Hexagonal Dy3Tb5FeAl3 from first principles

The starting structure is that of Tb8CoGa3 (P63mc), with the Tb on one of its sites replaced by Dy, Co replaced by Fe, and Ga replaced by Al.

VASP relaxed the atoms and the lattice in PBE, with PBE PAW potentials (Al, Fe_pv, Tb_3, Dy_3), a 520 eV cutoff, Gaussian smearing of 0.1 eV and 3×3×4 k-points along the computed cell's own vectors. The spins are collinear and spin–orbit coupling is left out, so no moment has an orbital part. An atom's moment is the part within a sphere round it, so the atoms' moments needn't add up to the cell's.

Computing times, on virtual CPUs of a shared server
Method | k-points | Work | Runs | Total CPU time
PBE (VASP) | 3×3×4 | 1 cell of 24 atoms, relaxed | 3 | 3.3 h
A total includes any relaxation, mostly from another method's geometry, and further runs for band edges, spin states, other properties or references, whose cells and meshes can differ.

The 4f electrons of Tb are frozen in the core, as in Tb³⁺, so no computed moment includes theirs. By Hund's rules the free ion has 9 μB, from spin and orbit together, and a crystal's field can lower that. The 4f electrons of Dy are frozen in the core, as in Dy³⁺, so no computed moment includes theirs. By Hund's rules the free ion has 10 μB, from spin and orbit together, and a crystal's field can lower that. The PBE formation energy is against the pure elements, each relaxed by the same method, and has no fitted corrections. In a test on known compounds, such values lay typically 0.05 eV per atom from measured enthalpies, and over 0.18 in one case of ten. It doesn't show whether the crystal is stable against other compounds.

Net spin moment of the 24-atom cell, without the 4f electrons of Tb and Dy: PBE gives 0.00 μB
Formation energy: PBE gives −0.230 eV/atom
Volume: PBE gives 25.82 Å³ per atom

In PBE the state given has no atom with a moment of 0.1 μB or more, and no gap or one of under 0.1 eV. Its spins started with sizes of 3 μB on Fe. The crystal was first relaxed from a start with parallel spins, and one other pattern of signs was then tried at that geometry. That ended with much the same moments as the first. An order that wasn't tried may lie lower. The relaxation kept the symmetry of the atoms and their starting spins. Any distortions of under 0.02 Å were then averaged out.

The crystal is hexagonal, P63mc (No. 186), with a = 10.242 Å, c = 6.821 Å. These and the sites are of the conventional cell, and the computed one has 24 atoms.

Element | Site | Position | Spin moment in PBE, without the 4f electrons of Tb and Dy (μB)
Al | 6c | 0.3260, 0.1630, 0.0300 | 0.00
Fe | 2b | 1/3, 2/3, 0.0641 | 0.00
Tb | 6c | 0.3495, 0.1748, 0.4965 | 0.00
Tb | 2b | 2/3, 1/3, 0.1729 | 0.00
Tb | 2a | 0, 0, 0.2751 | 0.00
Dy | 6c | 0.0690, 0.5345, 0.2904 | 0.00